Relaxed structures: GeNiSi

Films of GeNiSi with (110) faces were cut to different thicknesses. Each has the bulk's composition, and bare surfaces. The in-plane lattice was held at the bulk's, and all atoms relaxed.

The (110) surface of GeNiSi (F-43m), 3.9 Å film, relaxed in PBEsol (VASP):
6
Lattice="5.5371 0 0 0 3.9153 0 0 0 14.9596" pbc="T T F"
Ge 4.212 0 6.409
Ni 2.705 1.958 6.51
Si 1.388 0 6.689
Si 4.156 1.958 8.271
Ni 5.474 0 8.449
Ge 1.444 1.958 8.551

The (110) surface of GeNiSi (F-43m), 5.9 Å film, relaxed in PBEsol (VASP):
9
Lattice="5.5371 0 0 0 3.9153 0 0 0 16.9192" pbc="T T F"
Ge 4.205 0 6.344
Si 1.407 0 6.562
Ni 2.76 1.958 6.625
Ni 5.474 0 8.46
Ge 1.317 1.958 8.46
Si 4.15 1.958 8.46
Ni 2.76 1.958 10.294
Si 1.407 0 10.357
Ge 4.205 0 10.575

The (110) surface of GeNiSi (F-43m), 7.8 Å film, relaxed in PBEsol (VASP):
12
Lattice="5.5371 0 0 0 3.9153 0 0 0 18.8789" pbc="T T F"
Ge 4.264 0 6.402
Si 1.361 0 6.553
Ni 2.762 1.958 6.575
Ge 1.339 1.958 8.427
Si 4.145 1.958 8.389
Ni 5.509 0 8.567
Ni 2.74 1.958 10.311
Si 1.377 0 10.49
Ge 4.107 0 10.451
Ni 5.531 0 12.304
Si 4.129 1.958 12.325
Ge 1.495 1.958 12.477

The (110) surface of GeNiSi (F-43m), 9.8 Å film, relaxed in PBEsol (VASP):
15
Lattice="5.5371 0 0 0 3.9153 0 0 0 20.8385" pbc="T T F"
Ge 4.282 0 6.357
Si 1.36 0 6.529
Ni 2.771 1.958 6.615
Si 4.157 1.958 8.411
Ni 5.507 0 8.528
Ge 1.349 1.958 8.451
Si 1.36 0 10.419
Ge 4.109 0 10.419
Ni 2.745 1.958 10.419
Ni 5.507 0 12.311
Ge 1.349 1.958 12.387
Si 4.157 1.958 12.427
Ni 2.771 1.958 14.224
Si 1.36 0 14.31
Ge 4.282 0 14.482
